Relaxed structures: NbTi2SiC4

In NbTi2SiC4, every Ti atom was replaced by V, Zr or Hf. Each began in the structure of NbTi2SiC4, and the atoms and the lattice relaxed within its symmetry.

NbTi2SiC4 (P3m1), relaxed in r2SCAN+D3(BJ):
{"group": "P3m1", "cell": {"a": 3.261, "c": 10.864}, "sites": [["C", "1a", 0, 0, 0.5151], ["C", "1a", 0, 0, 0.9952], ["C", "1b", "1/3", "2/3", 0.2523], ["C", "1c", "2/3", "1/3", 0.74], ["Nb", "1b", "1/3", "2/3", 0.4367], ["Si", "1a", 0, 0, 0.6949], ["Ti", "1a", 0, 0, 0.1826], ["Ti", "1c", "2/3", "1/3", 0.9351]]}

NbTi2SiC4 (P3m1), relaxed in HISS:
{"group": "P3m1", "cell": {"a": 3.257, "c": 10.787}, "sites": [["C", "1a", 0, 0, 0.5131], ["C", "1a", 0, 0, 0.9951], ["C", "1b", "1/3", "2/3", 0.2523], ["C", "1c", "2/3", "1/3", 0.7402], ["Nb", "1b", "1/3", "2/3", 0.4368], ["Si", "1a", 0, 0, 0.6951], ["Ti", "1a", 0, 0, 0.1831], ["Ti", "1c", "2/3", "1/3", 0.9362]]}

NbTi2SiC4 (P3m1), relaxed in HSE06:
{"group": "P3m1", "cell": {"a": 3.264, "c": 10.838}, "sites": [["C", "1a", 0, 0, 0.5135], ["C", "1a", 0, 0, 0.9952], ["C", "1b", "1/3", "2/3", 0.2522], ["C", "1c", "2/3", "1/3", 0.7403], ["Nb", "1b", "1/3", "2/3", 0.4365], ["Si", "1a", 0, 0, 0.6952], ["Ti", "1a", 0, 0, 0.183], ["Ti", "1c", "2/3", "1/3", 0.936]]}

NbV2SiC4 (P3m1), relaxed in r2SCAN:
{"group": "P3m1", "cell": {"a": 3.189, "c": 10.691}, "sites": [["C", "1a", 0, 0, 0.519], ["C", "1a", 0, 0, 0.9951], ["C", "1b", "1/3", "2/3", 0.2375], ["C", "1c", "2/3", "1/3", 0.7495], ["Nb", "1b", "1/3", "2/3", 0.4313], ["Si", "1a", 0, 0, 0.6994], ["V", "1a", 0, 0, 0.1806], ["V", "1c", "2/3", "1/3", 0.9395]]}

NbV2SiC4 (P3m1), relaxed in PBEsol:
{"group": "P3m1", "cell": {"a": 3.172, "c": 10.637}, "sites": [["C", "1a", 0, 0, 0.5188], ["C", "1a", 0, 0, 0.9957], ["C", "1b", "1/3", "2/3", 0.2364], ["C", "1c", "2/3", "1/3", 0.7504], ["Nb", "1b", "1/3", "2/3", 0.4304], ["Si", "1a", 0, 0, 0.7], ["V", "1a", 0, 0, 0.1807], ["V", "1c", "2/3", "1/3", 0.9396]]}

NbV2SiC4 (P3m1), relaxed in r2SCAN+D3(BJ):
{"group": "P3m1", "cell": {"a": 3.177, "c": 10.652}, "sites": [["C", "1a", 0, 0, 0.5194], ["C", "1a", 0, 0, 0.995], ["C", "1b", "1/3", "2/3", 0.2374], ["C", "1c", "2/3", "1/3", 0.7495], ["Nb", "1b", "1/3", "2/3", 0.4313], ["Si", "1a", 0, 0, 0.6995], ["V", "1a", 0, 0, 0.1805], ["V", "1c", "2/3", "1/3", 0.9394]]}

NbV2SiC4 (P3m1), relaxed in HSE06:
{"group": "P3m1", "cell": {"a": 3.172, "c": 10.631}, "sites": [["C", "1a", 0, 0, 0.5188], ["C", "1a", 0, 0, 0.9946], ["C", "1b", "1/3", "2/3", 0.2359], ["C", "1c", "2/3", "1/3", 0.7508], ["Nb", "1b", "1/3", "2/3", 0.4309], ["Si", "1a", 0, 0, 0.7002], ["V", "1a", 0, 0, 0.1807], ["V", "1c", "2/3", "1/3", 0.9402]]}

NbZr2SiC4 (P3m1), relaxed in r2SCAN+D3(BJ):
{"group": "P3m1", "cell": {"a": 3.396, "c": 11.354}, "sites": [["C", "1a", 0, 0, 0.5108], ["C", "1a", 0, 0, 0.9986], ["C", "1b", "1/3", "2/3", 0.2699], ["C", "1c", "2/3", "1/3", 0.7268], ["Nb", "1b", "1/3", "2/3", 0.444], ["Si", "1a", 0, 0, 0.6822], ["Zr", "1a", 0, 0, 0.1913], ["Zr", "1c", "2/3", "1/3", 0.9284]]}

NbZr2SiC4 (P3m1), relaxed in HSE06:
{"group": "P3m1", "cell": {"a": 3.402, "c": 11.321}, "sites": [["C", "1a", 0, 0, 0.509], ["C", "1a", 0, 0, 0.9989], ["C", "1b", "1/3", "2/3", 0.27], ["C", "1c", "2/3", "1/3", 0.7269], ["Nb", "1b", "1/3", "2/3", 0.4435], ["Si", "1a", 0, 0, 0.6822], ["Zr", "1a", 0, 0, 0.1919], ["Zr", "1c", "2/3", "1/3", 0.9295]]}

NbHf2SiC4 (P3m1), relaxed in r2SCAN+D3(BJ):
{"group": "P3m1", "cell": {"a": 3.382, "c": 11.242}, "sites": [["C", "1a", 0, 0, 0.511], ["C", "1a", 0, 0, 0.9981], ["C", "1b", "1/3", "2/3", 0.2664], ["C", "1c", "2/3", "1/3", 0.7296], ["Hf", "1a", 0, 0, 0.19], ["Hf", "1c", "2/3", "1/3", 0.9299], ["Nb", "1b", "1/3", "2/3", 0.4431], ["Si", "1a", 0, 0, 0.684]]}

NbHf2SiC4 (P3m1), relaxed in HISS:
{"group": "P3m1", "cell": {"a": 3.389, "c": 11.184}, "sites": [["C", "1a", 0, 0, 0.5085], ["C", "1a", 0, 0, 0.9985], ["C", "1b", "1/3", "2/3", 0.2678], ["C", "1c", "2/3", "1/3", 0.7285], ["Hf", "1a", 0, 0, 0.1915], ["Hf", "1c", "2/3", "1/3", 0.9308], ["Nb", "1b", "1/3", "2/3", 0.4435], ["Si", "1a", 0, 0, 0.683]]}

NbHf2SiC4 (P3m1), relaxed in HSE06:
{"group": "P3m1", "cell": {"a": 3.393, "c": 11.239}, "sites": [["C", "1a", 0, 0, 0.5089], ["C", "1a", 0, 0, 0.9986], ["C", "1b", "1/3", "2/3", 0.2675], ["C", "1c", "2/3", "1/3", 0.729], ["Hf", "1a", 0, 0, 0.1911], ["Hf", "1c", "2/3", "1/3", 0.9305], ["Nb", "1b", "1/3", "2/3", 0.4431], ["Si", "1a", 0, 0, 0.6833]]}

NbHf2SiC4 (P3m1), held on the lattice of NbTi2SiC4, relaxed in r2SCAN:
{"group": "P3m1", "cell": {"a": 3.273, "c": 10.905}, "sites": [["C", "1a", 0, 0, 0.5144], ["C", "1a", 0, 0, 0.9969], ["C", "1b", "1/3", "2/3", 0.2664], ["C", "1c", "2/3", "1/3", 0.7279], ["Hf", "1a", 0, 0, 0.1882], ["Hf", "1c", "2/3", "1/3", 0.9271], ["Nb", "1b", "1/3", "2/3", 0.4444], ["Si", "1a", 0, 0, 0.6867]]}

NbHf2SiC4 (P3m1), held on the lattice of NbTi2SiC4, relaxed in PBEsol:
{"group": "P3m1", "cell": {"a": 3.253, "c": 10.855}, "sites": [["C", "1a", 0, 0, 0.5147], ["C", "1a", 0, 0, 0.9968], ["C", "1b", "1/3", "2/3", 0.2663], ["C", "1c", "2/3", "1/3", 0.7278], ["Hf", "1a", 0, 0, 0.1876], ["Hf", "1c", "2/3", "1/3", 0.9265], ["Nb", "1b", "1/3", "2/3", 0.4443], ["Si", "1a", 0, 0, 0.688]]}

NbHf2SiC4 (P3m1), held on the lattice of NbTi2SiC4, relaxed in r2SCAN+D3(BJ):
{"group": "P3m1", "cell": {"a": 3.261, "c": 10.864}, "sites": [["C", "1a", 0, 0, 0.5147], ["C", "1a", 0, 0, 0.9967], ["C", "1b", "1/3", "2/3", 0.2664], ["C", "1c", "2/3", "1/3", 0.7277], ["Hf", "1a", 0, 0, 0.188], ["Hf", "1c", "2/3", "1/3", 0.9267], ["Nb", "1b", "1/3", "2/3", 0.4446], ["Si", "1a", 0, 0, 0.687]]}

NbHf2SiC4 (P3m1), held on the lattice of NbTi2SiC4, relaxed in HSE06:
{"group": "P3m1", "cell": {"a": 3.264, "c": 10.838}, "sites": [["C", "1a", 0, 0, 0.513], ["C", "1a", 0, 0, 0.9971], ["C", "1b", "1/3", "2/3", 0.2675], ["C", "1c", "2/3", "1/3", 0.727], ["Hf", "1a", 0, 0, 0.189], ["Hf", "1c", "2/3", "1/3", 0.927], ["Nb", "1b", "1/3", "2/3", 0.445], ["Si", "1a", 0, 0, 0.6865]]}
